K2MgZrO4 (F-43m)

This crystal was built from K2MgSnO4 (F-43m; itself made from RbAlO2 by substitution) by replacing Sn by Zr.

Structure relaxed by PBE in the program VASP. Also run on that structure: the hybrid HSE06@PBE (GPAW). Relaxed separately: the machine-learned potential MACE-MPA-0.

Computing times, on virtual CPUs of a shared server
Method | k-points | One run
PBE (VASP) | 5×5×5 | not given
HSE06@PBE (GPAW) | 3×3×3 | 2.1 min on 4 CPUs
MACE-MPA-0 | n/a | under 1 s on 1 CPU
One run is the wall time to compute the 8-atom cell from scratch, at fixed geometry with those k-points, plus any analysis of its bands, orbitals and charges, which differs between methods.

A machine-learned potential finds that this structure, once disturbed, distorts and gains at least 181 meV per atom.

Property | PBE | HSE06@PBE | MACE-MPA-0
Band gap (eV) | 1.97 | 3.40 | n/a
Formation energy (eV/atom) | −2.330 | n/a | −2.434
Volume per atom (Å³) | 22.40 | n/a | 22.92
Harmonic-mean electron mass (m_e) | 0.499 | n/a | n/a

In PBE the gap is direct; the valence edge is mainly O p.

At 0 K, MACE-MPA-0 finds it unstable, with imaginary vibration at the zone centre (down to 161i cm⁻¹).

data_K2MgZrO4
_symmetry_space_group_name_H-M 'F-43m'
_symmetry_Int_Tables_number 216
_cell_length_a 8.95
_cell_length_b 8.95
_cell_length_c 8.95
_cell_angle_alpha 90
_cell_angle_beta 90
_cell_angle_gamma 90
loop_
_atom_site_label
_atom_site_fract_x
_atom_site_fract_y
_atom_site_fract_z
O1 0.1239 0.1239 0.1239
Mg1 0 0 0
K1 0.25 0.25 0.75
K2 0 0 0.5
Zr1 0.25 0.25 0.25